SrRuNO2 (P4/mmm)

This crystal was derived from SrFeNO2 (P4/mmm; itself made from SrFeO3 by substitution) by replacing Fe by Ru.

Structure relaxed by PBE in the program VASP. Also run on that structure: r2SCAN (VASP) and PBEsol (GPAW). Relaxed separately: the machine-learned potential PET-OMat-S.

Computing times, on virtual CPUs of a shared server
Method | k-points | One run
PBE (VASP) | 10×10×11 | not given
PBEsol (GPAW) | 10×10×11 | 2.6 min on 4 CPUs
r2SCAN (VASP) | 10×10×11 | not given
PET-OMat-S | n/a | under 1 s on 1 CPU
One run is the wall time to compute the 5-atom cell from scratch, at fixed geometry with those k-points, plus any analysis of its bands, orbitals and charges, which differs between methods.

A machine-learned potential finds that this structure, once disturbed, distorts and gains at least 37 meV per atom. The density of states is a broadened average over interpolated bands, and can be 20% or more from the value at the Fermi level itself. The spins were started parallel, and another order may lie lower.

The crystal is tetragonal (P4/mmm). Its primitive cell in JSON:
{"lattice_angstrom": [[4.0737, 0.0, 0.0], [0.0, 4.0737, 0.0], [0.0, 0.0, 3.7515]], "species": ["N", "O", "O", "Ru", "Sr"], "fractional": [[0.5, 0.5, 0.0], [0.5, 0.0, 0.5], [0.0, 0.5, 0.5], [0.5, 0.5, 0.5], [0.0, 0.0, 0.0]]}

Property | Method and value
Formation energy (eV/atom) | PBE gives −1.196
Spin moment per atom (μB) | PBE gives 0.13, r2SCAN gives 0.17, PBEsol gives 0.09
Volume per atom (Å³) | PBE gives 12.45, PET-OMat-S gives 12.43
Bulk modulus (GPa) | PET-OMat-S gives 168
Density of states at E_F (states/eV per atom) | PBE gives 0.59, r2SCAN gives 0.42, PBEsol gives 0.67

It has no band gap in PBE, and the states at the Fermi level are mainly Ru d and O p.

At 0 K, PET-OMat-S finds it unstable, with imaginary vibration at the zone centre (down to 33i cm⁻¹).